Relaxed structures: WReSe4

In WReSe4 at 1 GPa, every Se atom was replaced by S or Te. Each began in the structure of WReSe4, and the atoms and the lattice relaxed at 1 GPa within its symmetry.

WReSe4 (P-6m2), at 1 GPa, relaxed in rVV10 (our DFT code):
{"group": "P-6m2", "cell": {"a": 3.357, "c": 12.831}, "sites": [["Re", "1c", "1/3", "2/3", 0], ["Se", "2h", "1/3", "2/3", 0.368], ["Se", "2i", "2/3", "1/3", 0.1292], ["W", "1f", "2/3", "1/3", 0.5]]}

WReSe4 (P-6m2), at 1 GPa, relaxed in LDA (VASP):
{"group": "P-6m2", "cell": {"a": 3.217, "c": 12.629}, "sites": [["Re", "1c", "1/3", "2/3", 0], ["Se", "2h", "1/3", "2/3", 0.3665], ["Se", "2i", "2/3", "1/3", 0.1338], ["W", "1f", "2/3", "1/3", 0.5]]}

WReS4 (P-6m2), at 1 GPa, spin-polarized, relaxed in rVV10 (our DFT code):
{"group": "P-6m2", "cell": {"a": 3.228, "c": 12.107}, "sites": [["Re", "1c", "1/3", "2/3", 0], ["S", "2h", "1/3", "2/3", 0.3695], ["S", "2i", "2/3", "1/3", 0.127], ["W", "1f", "2/3", "1/3", 0.5]]}

WReS4 (P-6m2), at 1 GPa, spin-polarized, relaxed in LDA (VASP):
{"group": "P-6m2", "cell": {"a": 3.103, "c": 11.909}, "sites": [["Re", "1c", "1/3", "2/3", 0], ["S", "2h", "1/3", "2/3", 0.3675], ["S", "2i", "2/3", "1/3", 0.1324], ["W", "1f", "2/3", "1/3", 0.5]]}

WReTe4 (P-6m2), at 1 GPa, spin-polarized, relaxed in rVV10 (our DFT code):
{"group": "P-6m2", "cell": {"a": 3.637, "c": 13.725}, "sites": [["Re", "1c", "1/3", "2/3", 0], ["Te", "2h", "1/3", "2/3", 0.3681], ["Te", "2i", "2/3", "1/3", 0.1264], ["W", "1f", "2/3", "1/3", 0.5]]}

WReTe4 (P-6m2), at 1 GPa, spin-polarized, relaxed in LDA (VASP) (doubtful):
{"group": "P-6m2", "cell": {"a": 3.502, "c": 13.364}, "sites": [["Re", "1c", "1/3", "2/3", 0], ["Te", "2h", "1/3", "2/3", 0.3656], ["Te", "2i", "2/3", "1/3", 0.1298], ["W", "1f", "2/3", "1/3", 0.5]]}
